Computed properties of Y4AuAsSe2 (Imma)

This crystal was derived from Y4AuAsSe2 (P2/m) by rearranging the Se and Au atoms into a pattern of space group Imma.

Method
r2SCAN: meta-GGA DFT (VASP), gave the structure
PBEsol: plane-wave DFT (VASP), relaxed for itself
PET-OMAD-S: machine-learned potential, relaxed for itself

Computing times, on virtual CPUs of a shared Intel Xeon server
Method | k-points | One run
r2SCAN (VASP) | 5×5×5 | not given
r2SCAN (GPAW) | 5×5×5 | 49 min on 8 CPUs
PBEsol (VASP) | 5×5×5 | not given
PET-OMAD-S | n/a | under 1 s on 1 CPU
One run is the wall time to compute the 16-atom cell from scratch, at fixed geometry with those k-points, plus any analysis of its bands, orbitals and charges, which differs between methods.

The density of states is a broadened average over interpolated bands, and can be 20% or more from the value at the Fermi level itself.

Structure
data_Y4AuAsSe2
_symmetry_space_group_name_H-M 'Imma'
_symmetry_Int_Tables_number 74
_cell_length_a 8.253
_cell_length_b 11.652
_cell_length_c 8.258
_cell_angle_alpha 90
_cell_angle_beta 90
_cell_angle_gamma 90
loop_
_atom_site_label
_atom_site_fract_x
_atom_site_fract_y
_atom_site_fract_z
As1 0.25 0.25 0.75
Se1 0.25 0.25 0.25
Se2 0 0 0.5
Au1 0 0 0
Y1 0 0.25 0.5104
Y2 0 0.75 0.0024
Y3 0.25 0.0018 0.75

Properties
Method | Formation energy (eV/atom) | Volume per atom (Å³) | Bulk modulus (GPa) | Density of states within 0.4 eV of E_F (states/eV per atom)
r2SCAN | −1.684 | 24.82 | n/a | 0.71
PBEsol | −1.493 | 23.93 | n/a | 0.71
PET-OMAD-S | −1.507 | 23.79 | 78 | n/a

It has no band gap in r2SCAN.

Stability
At 0 K, PET-OMAD-S finds no imaginary vibration at the zone centre. In r2SCAN another ordering, of space group Cmmm, lies 39 meV/atom lower.